Relaxed structures: IrZnIn2

Films of IrZnIn2 were cut with (0001) or (11-20) faces. Each has the bulk's composition, and bare surfaces. Indices refer to the conventional cell of the ordered crystal (P63/mmc). The in-plane lattice was held at the bulk's, and all atoms relaxed.

The (0001) surface of IrZnIn2 (P63/mmc), 8.6 Å film, relaxed in r2SCAN:
8
Lattice="4.4427 0 0 -2.2213 3.8475 0 0 0 20.1691" pbc="T T F"
In 2.221 1.282 6.529
Zn 0 0 7.734
Ir 0 2.565 7.992
In 2.221 1.282 9.393
In 0 2.565 10.776
Ir 2.221 1.282 12.177
Zn 0 0 12.435
In 0 2.565 13.64

The (0001) surface of IrZnIn2 (P63/mmc), 8.6 Å film, relaxed in PBEsol:
8
Lattice="4.4219 0 0 -2.2109 3.8295 0 0 0 20.1691" pbc="T T F"
In 2.211 1.276 6.54
Zn 0 0 7.756
Ir 0 2.553 7.993
In 2.211 1.276 9.399
In 0 2.553 10.771
Ir 2.211 1.276 12.176
Zn 0 0 12.413
In 0 2.553 13.629

The (11-20) surface of IrZnIn2 (P63/mmc), 11.1 Å film, relaxed in r2SCAN:
40
Lattice="8.6072 0 0 0 7.695 0 0 0 21.8423" pbc="T T F"
In 0.658 1.305 6.252
In 3.645 1.305 6.252
In 4.962 6.39 6.252
In 7.949 6.39 6.252
Zn 6.455 3.762 6.445
Zn 2.152 3.933 6.445
Ir 6.455 1.237 6.628
Ir 2.152 6.458 6.628
In 4.967 2.511 8.646
In 7.944 2.511 8.646
In 0.663 5.184 8.646
In 3.64 5.184 8.646
Zn 2.152 0.117 8.7
Zn 6.455 7.578 8.7
Ir 2.152 2.668 8.752
Ir 6.455 5.027 8.752
Ir 6.455 1.211 10.921
In 0.687 1.316 10.921
In 3.617 1.316 10.921
Zn 6.455 3.758 10.921
Zn 2.152 3.937 10.921
In 4.991 6.379 10.921
In 7.92 6.379 10.921
Ir 2.152 6.484 10.921
Zn 2.152 0.117 13.142
Ir 2.152 2.668 13.09
Ir 6.455 5.027 13.09
Zn 6.455 7.578 13.142
In 4.967 2.511 13.196
In 7.944 2.511 13.196
In 0.663 5.184 13.196
In 3.64 5.184 13.196
Ir 6.455 1.237 15.214
Ir 2.152 6.458 15.214
Zn 6.455 3.762 15.398
Zn 2.152 3.933 15.398
In 0.658 1.305 15.59
In 3.645 1.305 15.59
In 4.962 6.39 15.59
In 7.949 6.39 15.59

The (11-20) surface of IrZnIn2 (P63/mmc), 11.1 Å film, relaxed in PBEsol:
40
Lattice="8.5689 0 0 0 7.659 0 0 0 21.8423" pbc="T T F"
In 0.655 1.302 6.286
In 3.63 1.302 6.286
In 4.939 6.357 6.286
In 7.914 6.357 6.286
Zn 6.427 3.741 6.453
Zn 2.142 3.918 6.453
Ir 6.427 1.223 6.644
Ir 2.142 6.436 6.644
Zn 2.142 0.121 8.713
In 4.946 2.499 8.66
In 7.907 2.499 8.66
In 0.662 5.16 8.66
In 3.623 5.16 8.66
Zn 6.427 7.538 8.713
Ir 2.142 2.663 8.756
Ir 6.427 4.996 8.756
Ir 6.427 1.202 10.921
In 0.683 1.312 10.921
In 3.602 1.312 10.921
Zn 6.427 3.739 10.921
Zn 2.142 3.92 10.921
In 4.967 6.347 10.921
In 7.886 6.347 10.921
Ir 2.142 6.457 10.921
Zn 2.142 0.121 13.129
Ir 2.142 2.663 13.087
Ir 6.427 4.996 13.087
Zn 6.427 7.538 13.129
In 4.946 2.499 13.183
In 7.907 2.499 13.183
In 0.662 5.16 13.183
In 3.623 5.16 13.183
Ir 6.427 1.223 15.198
Ir 2.142 6.436 15.198
Zn 6.427 3.741 15.39
Zn 2.142 3.918 15.39
In 0.655 1.302 15.556
In 3.63 1.302 15.556
In 4.939 6.357 15.556
In 7.914 6.357 15.556
